Relaxed structures: Fe2SiO4

Shear strain was applied to Fe2SiO4 between [010] and [100]. The strain is the decrease of the right angle between them, in hundredths of a radian. Indices refer to the conventional cell of the ordered crystal (Fmm2). Only the atoms relaxed in the strained cells.

Fe2SiO4 (Fmm2), +2.25% shear strain between [010] and [100], spin-polarized, relaxed in LDA (VASP):
{"group": "C2", "cell": {"a": 7.426, "b": 5.553, "c": 7.316, "beta": 91.29}, "sites": [["Fe", "2a", 0, 0.0359, 0], ["Fe", "2a", 0, 0.4776, 0], ["Fe", "2b", 0, 0.5363, 0.5], ["Fe", "2b", 0, 0.9788, 0.5], ["O", "4c", 0.0663, 0.914, 0.2465], ["O", "4c", 0.0664, 0.4138, 0.7464], ["O", "4c", 0.2469, 0.5798, 0.0665], ["O", "4c", 0.2471, 0.0795, 0.5668], ["Si", "4c", 0.2499, 0.7487, 0.2499]]}

Fe2SiO4 (Fmm2), +4.5% shear strain between [010] and [100], spin-polarized, relaxed in LDA (VASP):
{"group": "C2", "cell": {"a": 7.317, "b": 5.553, "c": 5.095, "beta": 133.26}, "sites": [["Fe", "2b", 0, 0.2221, 0.5], ["Fe", "2b", 0, 0.7881, 0.5], ["O", "4c", 0.1793, 0.6649, 0.3668], ["O", "4c", 0.1799, 0.3304, 0.993], ["Si", "2a", 0, 0.4991, 0]]}

Fe2SiO4 (Fmm2), +6.75% shear strain between [010] and [100], spin-polarized, relaxed in LDA (VASP):
{"group": "C2", "cell": {"a": 7.319, "b": 5.553, "c": 5.036, "beta": 132.61}, "sites": [["Fe", "2b", 0, 0.219, 0.5], ["Fe", "2b", 0, 0.7893, 0.5], ["O", "4c", 0.1792, 0.665, 0.3671], ["O", "4c", 0.1798, 0.3312, 0.9923], ["Si", "2a", 0, 0.4994, 0]]}
